Relaxed structures: HfB2

Hydrostatic pressure was applied to HfB2. The atoms and the lattice relaxed at each pressure.

HfB2 (P6/mmm), relaxed in PBEsol (Quantum ESPRESSO):
{"group": "P6/mmm", "cell": {"a": 3.129, "c": 3.452}, "sites": [["B", "2d", "1/3", "2/3", 0.5], ["Hf", "1a", 0, 0, 0]]}

HfB2 (P6/mmm), relaxed in AM05 (VASP):
{"group": "P6/mmm", "cell": {"a": 3.126, "c": 3.437}, "sites": [["B", "2d", "1/3", "2/3", 0.5], ["Hf", "1a", 0, 0, 0]]}

HfB2 (P6/mmm), relaxed in MS2 (GPAW):
{"group": "P6/mmm", "cell": {"a": 3.114, "c": 3.483}, "sites": [["B", "2d", "1/3", "2/3", 0.5], ["Hf", "1a", 0, 0, 0]]}

HfB2 (P6/mmm), relaxed in PBE (CP2K):
{"group": "P6/mmm", "cell": {"a": 3.141, "c": 3.472}, "sites": [["B", "2d", "1/3", "2/3", 0.5], ["Hf", "1a", 0, 0, 0]]}

HfB2 (P6/mmm), at 4 GPa, relaxed in PBEsol (Quantum ESPRESSO):
{"group": "P6/mmm", "cell": {"a": 3.114, "c": 3.433}, "sites": [["B", "2d", "1/3", "2/3", 0.5], ["Hf", "1a", 0, 0, 0]]}

HfB2 (P6/mmm), at 4 GPa, relaxed in MS2 (GPAW):
{"group": "P6/mmm", "cell": {"a": 3.101, "c": 3.463}, "sites": [["B", "2d", "1/3", "2/3", 0.5], ["Hf", "1a", 0, 0, 0]]}

HfB2 (P6/mmm), at 8 GPa, relaxed in PBEsol (Quantum ESPRESSO):
{"group": "P6/mmm", "cell": {"a": 3.101, "c": 3.415}, "sites": [["B", "2d", "1/3", "2/3", 0.5], ["Hf", "1a", 0, 0, 0]]}

HfB2 (P6/mmm), at 8 GPa, relaxed in MS2 (GPAW):
{"group": "P6/mmm", "cell": {"a": 3.088, "c": 3.444}, "sites": [["B", "2d", "1/3", "2/3", 0.5], ["Hf", "1a", 0, 0, 0]]}

HfB2 (P6/mmm), at 12 GPa, relaxed in PBEsol (Quantum ESPRESSO):
{"group": "P6/mmm", "cell": {"a": 3.088, "c": 3.398}, "sites": [["B", "2d", "1/3", "2/3", 0.5], ["Hf", "1a", 0, 0, 0]]}

HfB2 (P6/mmm), at 12 GPa, relaxed in MS2 (GPAW):
{"group": "P6/mmm", "cell": {"a": 3.076, "c": 3.426}, "sites": [["B", "2d", "1/3", "2/3", 0.5], ["Hf", "1a", 0, 0, 0]]}

HfB2 (P6/mmm), at 16 GPa, relaxed in PBEsol (Quantum ESPRESSO):
{"group": "P6/mmm", "cell": {"a": 3.076, "c": 3.382}, "sites": [["B", "2d", "1/3", "2/3", 0.5], ["Hf", "1a", 0, 0, 0]]}

HfB2 (P6/mmm), at 16 GPa, relaxed in AM05 (VASP):
{"group": "P6/mmm", "cell": {"a": 3.074, "c": 3.367}, "sites": [["B", "2d", "1/3", "2/3", 0.5], ["Hf", "1a", 0, 0, 0]]}

HfB2 (P6/mmm), at 16 GPa, relaxed in MS2 (GPAW):
{"group": "P6/mmm", "cell": {"a": 3.064, "c": 3.409}, "sites": [["B", "2d", "1/3", "2/3", 0.5], ["Hf", "1a", 0, 0, 0]]}

HfB2 (P6/mmm), at 16 GPa, relaxed in PBE (CP2K):
{"group": "P6/mmm", "cell": {"a": 3.086, "c": 3.398}, "sites": [["B", "2d", "1/3", "2/3", 0.5], ["Hf", "1a", 0, 0, 0]]}
